Monoclinic Cd2Hg2ZnS5 from first principles

The starting structure is that of CdS (F-43m), with 2/5 of the Cd replaced by Hg and 1/5 of the Cd replaced by Zn in one ordered arrangement.

How was it computed?
Structure relaxed by HSE06 in our DFT code. Also run on that structure: r2SCAN+SOC (our DFT code). Relaxed separately: r2SCAN (our DFT code).

Computing times, on virtual CPUs of a shared AMD EPYC server
Method | k-points | One run
HSE06 (our DFT code) | 6×6×6 | 2.2 min on 8 CPUs
r2SCAN (our DFT code) | 6×6×6 | 3.9 min on 1 CPU
r2SCAN+SOC (our DFT code) | 6×6×6 | 2.2 min on 4 CPUs
HSE12s (our DFT code) | 3×3×3 | 1.7 min on 1 CPU
One run is the wall time to compute the 10-atom cell from scratch, at fixed geometry with those k-points, plus any analysis of its bands, orbitals and charges, which differs between methods.

The formation energy's elemental references include the S8 molecule.

Where are the atoms?
data_Cd2Hg2ZnS5
_symmetry_space_group_name_H-M 'Cm'
_symmetry_Int_Tables_number 8
_cell_length_a 13.602
_cell_length_b 4.096
_cell_length_c 10.062
_cell_angle_alpha 90
_cell_angle_beta 119.29
_cell_angle_gamma 90
loop_
_atom_site_label
_atom_site_fract_x
_atom_site_fract_y
_atom_site_fract_z
S1 0.1975 0 0.5529
S2 0.6131 0 0.1533
S3 0.9967 0 0.7455
S4 0.3867 0 0.3299
S5 0.8072 0 0.9703
Zn1 0.8005 0 0.1997
Cd1 0.0057 0 0.0036
Cd2 0.396 0 0.5893
Hg1 0.2034 0 0.8108
Hg2 0.5932 0 0.3947

What does the calculation predict?
Property | Method and value
Band gap (eV) | HSE06 gives 1.44, r2SCAN gives 0.86, r2SCAN+SOC gives 0.85
Formation energy (eV/atom) | HSE06 gives −0.598, r2SCAN gives −0.610
Volume per atom (Å³) | HSE06 gives 24.45, r2SCAN gives 24.32
Harmonic-mean electron mass (m_e) | r2SCAN gives 0.107

In HSE06 the gap is direct. SOGGA typically makes a semiconductor's gap 1.2 eV too narrow. SOGGA in the program VASP disagrees on the band gap, giving 0.39 eV. Local-orbital optB88-vdW in the program CP2K disagrees on the band gap, giving 0.41 eV.

What is known of its stability?
At 0 K, PBEsol in our DFT code finds no imaginary vibration at the zone centre.